Computed properties of Ni3AgIn8 (P422)

This crystal was built from AgIn2 (I4/mcm) by replacing 75% of the Ag by Ni in an ordered pattern.

PBE: plane-wave DFT, gave the structure
SevenNet-0: machine-learned potential, relaxed for itself
r2SCAN: meta-GGA DFT, relaxed for itself

Computing times, on virtual CPUs of a shared Intel Xeon (Granite Rapids) server
Method | k-points | Work | Runs | Total CPU time
PBE | 6×5×5 | 5 cells of 12 atoms, relaxed | 35 | 33 min
r2SCAN | 6×5×5 | 5 cells of 12 atoms, relaxed | 31 | 34 min
SevenNet-0 | n/a | 5 cells of 12 atoms, relaxed, some with phonons and elastic constants | 69 | 0.3 min
This crystal was computed as one of a series. A total includes any relaxation, mostly from another method's geometry, and further runs for band edges, spin states, other properties or references, whose cells and meshes can differ.

The properties listed below are for a state with no moment on Ni. The density of states is a broadened average over interpolated bands, and can be 20% or more from the value at the Fermi level itself.

The crystal is tetragonal, P422 (No. 89), with a = 6.585 Å, c = 5.563 Å. Its sites are Ni 1a (0, 0, 0), 1d (1/2, 1/2, 1/2), 1b (0, 0, 1/2); Ag 1c (1/2, 1/2, 0); In 8p (0.159, 0.324, 0.258).

Property | Method and value
Formation energy (eV/atom) | PBE gives −0.077, SevenNet-0 gives −0.106, r2SCAN gives −0.095
Volume per atom (Å³) | PBE gives 20.10, SevenNet-0 gives 20.24, r2SCAN gives 19.39
Bulk modulus (GPa) | SevenNet-0 gives 51
Density of states within 0.4 eV of E_F (states/eV per atom) | PBE gives 0.50, r2SCAN gives 0.46

It has no band gap in PBE, and the states at the Fermi level are mainly In p and Ni d.

At 0 K, SevenNet-0 finds a vibration that is very soft or unstable. Its PBE energy of mixing from AgIn2 and NiIn2 in the I4/mcm structure is +21 meV/atom.